Relaxed structures: K2PdSe2

In K2PdSe2, a fraction x of the Se atoms was replaced by Te. Every composition used one cell of 10 atoms with 4 of these sites, and the atoms and the lattice relaxed.

K2PdSe2 (Cmc21), relaxed in HSE06:
{"group": "Cmc2_1", "cell": {"a": 3.782, "b": 12.039, "c": 12.39}, "sites": [["K", "4a", 0, 0.0729, 0.9924], ["K", "4a", 0, 0.3255, 0.7817], ["Pd", "4a", 0, 0.3711, 0.1222], ["Se", "4a", 0, 0.0514, 0.729], ["Se", "4a", 0, 0.2056, 0.5149]]}

K2PdSe2 (Cmc21), relaxed in r2SCAN+SOC:
{"group": "Cmc2_1", "cell": {"a": 3.782, "b": 11.981, "c": 12.331}, "sites": [["K", "4a", 0, 0.0712, 0.9932], ["K", "4a", 0, 0.3242, 0.7809], ["Pd", "4a", 0, 0.3707, 0.1221], ["Se", "4a", 0, 0.0503, 0.7303], ["Se", "4a", 0, 0.2074, 0.5135]]}

K4Pd2TeSe3 (Cm), relaxed in HSE06:
{"group": "Cm", "cell": {"a": 12.216, "b": 3.839, "c": 12.666, "beta": 90.12}, "sites": [["K", "2a", 0.0753, 0, 0.9962], ["K", "2a", 0.1724, 0.5, 0.7173], ["K", "2a", 0.3246, 0, 0.2064], ["K", "2a", 0.4231, 0.5, 0.5136], ["Pd", "2a", 0.1339, 0.5, 0.3892], ["Pd", "2a", 0.3703, 0, 0.8759], ["Se", "2a", 0.2044, 0, 0.4972], ["Se", "2a", 0.2954, 0.5, 0.98], ["Se", "2a", 0.4457, 0.5, 0.7722], ["Te", "2a", 0.0551, 0, 0.2719]]}

K4Pd2TeSe3 (Cm), relaxed in PBEsol:
{"group": "Cm", "cell": {"a": 12.051, "b": 3.821, "c": 12.451, "beta": 90.01}, "sites": [["K", "2a", 0.0753, 0, 0.0053], ["K", "2a", 0.1716, 0.5, 0.2814], ["K", "2a", 0.3253, 0, 0.7918], ["K", "2a", 0.4233, 0.5, 0.4882], ["Pd", "2a", 0.1345, 0.5, 0.6106], ["Pd", "2a", 0.3698, 0, 0.1237], ["Se", "2a", 0.2048, 0, 0.5019], ["Se", "2a", 0.2956, 0.5, 0.0183], ["Se", "2a", 0.4443, 0.5, 0.2294], ["Te", "2a", 0.0555, 0, 0.7296]]}

K4Pd2TeSe3 (Cm), relaxed in r2SCAN:
{"group": "Cm", "cell": {"a": 12.168, "b": 3.839, "c": 12.6, "beta": 90.01}, "sites": [["K", "2a", 0.0736, 0, 0.0046], ["K", "2a", 0.174, 0.5, 0.2817], ["K", "2a", 0.3228, 0, 0.7919], ["K", "2a", 0.4251, 0.5, 0.487], ["Pd", "2a", 0.1341, 0.5, 0.6113], ["Pd", "2a", 0.3701, 0, 0.124], ["Se", "2a", 0.2066, 0, 0.5024], ["Se", "2a", 0.2938, 0.5, 0.0186], ["Se", "2a", 0.4468, 0.5, 0.2293], ["Te", "2a", 0.0532, 0, 0.7294]]}

K4Pd2Te3Se (Cm), relaxed in HSE06:
{"group": "Cm", "cell": {"a": 12.637, "b": 3.966, "c": 13.009, "beta": 90.18}, "sites": [["K", "2a", 0.07, 0, 0.0043], ["K", "2a", 0.1764, 0.5, 0.7049], ["K", "2a", 0.3245, 0, 0.2261], ["K", "2a", 0.4203, 0.5, 0.5032], ["Pd", "2a", 0.1339, 0.5, 0.3864], ["Pd", "2a", 0.3703, 0, 0.8773], ["Se", "2a", 0.2066, 0, 0.4861], ["Te", "2a", 0.0562, 0, 0.2763], ["Te", "2a", 0.2943, 0.5, 0.9887], ["Te", "2a", 0.4476, 0.5, 0.7665]]}

K4Pd2Te3Se (Cm), relaxed in PBEsol:
{"group": "Cm", "cell": {"a": 12.458, "b": 3.941, "c": 12.795, "beta": 90.22}, "sites": [["K", "2a", 0.0699, 0, 0.0026], ["K", "2a", 0.1757, 0.5, 0.7063], ["K", "2a", 0.3256, 0, 0.2278], ["K", "2a", 0.4206, 0.5, 0.5012], ["Pd", "2a", 0.1343, 0.5, 0.3866], ["Pd", "2a", 0.3698, 0, 0.8777], ["Se", "2a", 0.206, 0, 0.4876], ["Te", "2a", 0.0573, 0, 0.2741], ["Te", "2a", 0.294, 0.5, 0.9907], ["Te", "2a", 0.4468, 0.5, 0.765]]}

K4Pd2Te3Se (Cm), relaxed in r2SCAN:
{"group": "Cm", "cell": {"a": 12.589, "b": 3.966, "c": 12.957, "beta": 90.22}, "sites": [["K", "2a", 0.068, 0, 0.0036], ["K", "2a", 0.178, 0.5, 0.7059], ["K", "2a", 0.3232, 0, 0.2276], ["K", "2a", 0.4222, 0.5, 0.5024], ["Pd", "2a", 0.134, 0.5, 0.3861], ["Pd", "2a", 0.3701, 0, 0.8773], ["Se", "2a", 0.208, 0, 0.4873], ["Te", "2a", 0.0551, 0, 0.2745], ["Te", "2a", 0.2923, 0.5, 0.9896], ["Te", "2a", 0.4491, 0.5, 0.7654]]}

K2PdTe2 (Cmc21), relaxed in HSE06:
{"group": "Cmc2_1", "cell": {"a": 4.033, "b": 12.804, "c": 13.165}, "sites": [["K", "4a", 0, 0.0694, 0.9951], ["K", "4a", 0, 0.3236, 0.778], ["Pd", "4a", 0, 0.3707, 0.1222], ["Te", "4a", 0, 0.0525, 0.73], ["Te", "4a", 0, 0.2065, 0.5148]]}

K2PdTe2 (Cmc21), relaxed in r2SCAN+SOC:
{"group": "Cmc2_1", "cell": {"a": 4.034, "b": 12.756, "c": 13.119}, "sites": [["K", "4a", 0, 0.0674, 0.996], ["K", "4a", 0, 0.3223, 0.7771], ["Pd", "4a", 0, 0.3702, 0.1221], ["Te", "4a", 0, 0.0515, 0.7314], ["Te", "4a", 0, 0.2085, 0.5134]]}
